Relaxed structures: FeIr3

In FeIr3, one Ir atom in 24 (site 1 of 2) was replaced by Be, Ca or Lu. All runs used one cell of 32 atoms, in which the atoms and the lattice relaxed.

Be substituting for Ir (site 1 of 2) in FeIr3 (P4/mmm), 1 in 24, spin-polarized, relaxed in PBEsol:
{"group": "Immm", "cell": {"a": 7.46, "b": 7.535, "c": 15.049}, "sites": [["Be", "2a", 0, 0, 0], ["Fe", "8l", 0, 0.25, 0.375], ["Fe", "8l", 0, 0.2506, 0.1248], ["Ir", "2b", 0, 0.5, 0.5], ["Ir", "2c", 0, 0, 0.5], ["Ir", "2d", 0, 0.5, 0], ["Ir", "4i", 0, 0, 0.2502], ["Ir", "4j", 0, 0.5, 0.2524], ["Ir", "8k", 0.25, 0.25, 0.25], ["Ir", "8m", 0.2436, 0, 0.1228], ["Ir", "8m", 0.2482, 0.5, 0.1258], ["Ir", "8n", 0.2458, 0.2475, 0]]}

Be substituting for Ir (site 1 of 2) in FeIr3 (P4/mmm), 1 in 24, spin-polarized, relaxed in r2SCAN:
{"group": "Immm", "cell": {"a": 7.531, "b": 7.657, "c": 15.142}, "sites": [["Be", "2b", 0, 0.5, 0.5], ["Fe", "8l", 0, 0.2486, 0.3748], ["Fe", "8l", 0, 0.2502, 0.1245], ["Ir", "2a", 0, 0, 0], ["Ir", "2c", 0, 0, 0.5], ["Ir", "2d", 0, 0.5, 0], ["Ir", "4i", 0, 0, 0.2463], ["Ir", "4j", 0, 0.5, 0.2488], ["Ir", "8k", 0.25, 0.25, 0.25], ["Ir", "8m", 0.2406, 0.5, 0.3777], ["Ir", "8m", 0.2472, 0, 0.374], ["Ir", "8n", 0.246, 0.2527, 0.5]]}

Ca substituting for Ir (site 1 of 2) in FeIr3 (P4/mmm), 1 in 24, spin-polarized, relaxed in PBEsol:
32
Lattice="0 7.5793 0 -7.5859 0 0 3.7929 3.7896 7.566" pbc="T T T"
Ir -3.793 1.895 1.892
Ca 0 1.895 1.891
Ir -5.622 3.825 1.891
Ir -1.964 3.825 1.891
Ir -3.793 5.684 1.891
Ir 0 5.684 1.892
Ir -5.622 7.544 1.891
Ir -1.964 7.544 1.891
Fe -3.793 3.784 3.789
Fe 0 3.873 3.846
Ir -1.902 5.684 3.795
Ir 1.902 5.684 3.795
Fe 0 7.496 3.846
Fe -3.793 7.585 3.789
Ir -5.602 9.474 3.813
Ir -1.984 9.474 3.813
Ir 0 5.684 5.638
Ir 0 9.474 5.621
Ir -1.897 3.79 5.675
Ir 1.897 3.79 5.675
Ir -3.793 5.684 5.729
Ir -1.897 7.579 5.675
Ir 1.897 7.579 5.675
Ir -3.793 9.474 5.711
Ir -1.808 5.684 7.536
Ir 1.808 5.684 7.536
Fe -3.793 7.662 7.503
Fe -3.793 11.286 7.503
Fe 0 3.795 7.56
Fe 0 7.574 7.56
Ir -1.892 9.474 7.554
Ir 1.892 9.474 7.554

Ca substituting for Ir (site 1 of 2) in FeIr3 (P4/mmm), 1 in 24, spin-polarized, relaxed in r2SCAN:
{"group": "Immm", "cell": {"a": 7.672, "b": 7.69, "c": 15.232}, "sites": [["Ca", "2d", 0, 0.5, 0], ["Fe", "8l", 0, 0.237, 0.1296], ["Fe", "8l", 0, 0.2507, 0.3741], ["Ir", "2a", 0, 0, 0], ["Ir", "2b", 0, 0.5, 0.5], ["Ir", "2c", 0, 0, 0.5], ["Ir", "4i", 0, 0, 0.2473], ["Ir", "4j", 0, 0.5, 0.245], ["Ir", "8k", 0.25, 0.25, 0.25], ["Ir", "8m", 0.2373, 0, 0.3728], ["Ir", "8m", 0.2472, 0.5, 0.3741], ["Ir", "8n", 0.2405, 0.2544, 0.5]]}

Lu substituting for Ir (site 1 of 2) in FeIr3 (P4/mmm), 1 in 24, spin-polarized, relaxed in PBEsol:
32
Lattice="0 7.58 0 -7.577 0 0 3.7885 3.79 7.5688" pbc="T T T"
Ir -3.789 1.895 1.892
Lu 0 1.895 1.893
Ir -5.632 3.819 1.892
Ir -1.945 3.819 1.892
Ir -3.789 5.685 1.892
Ir 0 5.685 1.892
Ir -5.632 7.551 1.892
Ir -1.945 7.551 1.892
Fe -3.789 3.786 3.791
Fe 0 3.868 3.847
Ir -5.677 5.685 3.794
Ir -1.9 5.685 3.794
Fe 0 7.502 3.847
Fe -3.789 7.584 3.791
Ir -5.613 9.475 3.81
Ir -1.964 9.475 3.81
Ir 0 5.685 5.639
Ir 0 9.475 5.639
Ir -1.894 3.79 5.677
Ir 1.894 3.79 5.677
Ir -3.789 5.685 5.713
Ir -1.894 7.58 5.677
Ir 1.894 7.58 5.677
Ir -3.789 9.475 5.715
Ir -1.825 5.685 7.543
Ir 1.825 5.685 7.543
Fe -3.789 7.658 7.507
Fe -3.789 11.292 7.507
Fe 0 3.795 7.563
Fe 0 7.575 7.563
Ir -1.888 9.475 7.559
Ir 1.888 9.475 7.559

Lu substituting for Ir (site 1 of 2) in FeIr3 (P4/mmm), 1 in 24, spin-polarized, relaxed in r2SCAN:
{"group": "Immm", "cell": {"a": 7.656, "b": 7.693, "c": 15.241}, "sites": [["Fe", "8l", 0, 0.2373, 0.1299], ["Fe", "8l", 0, 0.2503, 0.3745], ["Ir", "2a", 0, 0, 0], ["Ir", "2b", 0, 0.5, 0.5], ["Ir", "2c", 0, 0, 0.5], ["Ir", "4i", 0, 0, 0.2474], ["Ir", "4j", 0, 0.5, 0.2466], ["Ir", "8k", 0.25, 0.25, 0.25], ["Ir", "8m", 0.2408, 0, 0.3732], ["Ir", "8m", 0.2473, 0.5, 0.3743], ["Ir", "8n", 0.2435, 0.2535, 0.5], ["Lu", "2d", 0, 0.5, 0]]}
